Relaxed structures: Mg2Zn2TeSe3

Biaxial strain was applied to Mg2Zn2TeSe3 in the (001) plane. Positive strain is tensile. Indices refer to the conventional cell of the ordered crystal (Fmm2). On the tetragonal axes of the simpler crystal in which Te and Se aren't told apart, (001) is of the type {001}. The atoms and the rest of the lattice relaxed, so that the only stress is the imposed one.

Mg2Zn2TeSe3 (Fmm2), -1.5% biaxial strain in the (001) plane, relaxed in PBE (VASP):
{"group": "Fmm2", "cell": {"a": 8.308, "b": 8.347, "c": 12.213}, "sites": [["Mg", "8d", 0.2357, 0, 0.7555], ["Se", "4a", 0, 0, 0.6175], ["Se", "8b", 0.25, 0.25, 0.3802], ["Te", "4a", 0, 0, 0.1191], ["Zn", "8c", 0, 0.2395, 0.496]]}

Mg2Zn2TeSe3 (Fmm2), -0.75% biaxial strain in the (001) plane, relaxed in PBE (VASP):
{"group": "Fmm2", "cell": {"a": 8.371, "b": 8.41, "c": 12.107}, "sites": [["Mg", "8d", 0.2358, 0, 0.7556], ["Se", "4a", 0, 0, 0.6174], ["Se", "8b", 0.25, 0.25, 0.3802], ["Te", "4a", 0, 0, 0.1191], ["Zn", "8c", 0, 0.2396, 0.496]]}

Mg2Zn2TeSe3 (Fmm2), +0.75% biaxial strain in the (001) plane, relaxed in PBE (VASP):
{"group": "Fmm2", "cell": {"a": 8.498, "b": 8.538, "c": 11.89}, "sites": [["Mg", "8d", 0.2358, 0, 0.7558], ["Se", "4a", 0, 0, 0.6173], ["Se", "8b", 0.25, 0.25, 0.38], ["Te", "4a", 0, 0, 0.1192], ["Zn", "8c", 0, 0.2398, 0.4959]]}

Mg2Zn2TeSe3 (Fmm2), +1.5% biaxial strain in the (001) plane, relaxed in PBE (VASP):
{"group": "Fmm2", "cell": {"a": 8.561, "b": 8.601, "c": 11.779}, "sites": [["Mg", "8d", 0.2359, 0, 0.7559], ["Se", "4a", 0, 0, 0.6173], ["Se", "8b", 0.25, 0.25, 0.3799], ["Te", "4a", 0, 0, 0.1192], ["Zn", "8c", 0, 0.2399, 0.4959]]}

Mg2Zn2TeSe3 (Fmm2), +1.5% biaxial strain in the (001) plane, other dimensions held, relaxed in PBE (VASP):
{"group": "Fmm2", "cell": {"a": 8.561, "b": 8.601, "c": 11.999}, "sites": [["Mg", "8d", 0.2361, 0, 0.7557], ["Se", "4a", 0, 0, 0.6174], ["Se", "8b", 0.25, 0.25, 0.38], ["Te", "4a", 0, 0, 0.119], ["Zn", "8c", 0, 0.2399, 0.496]]}
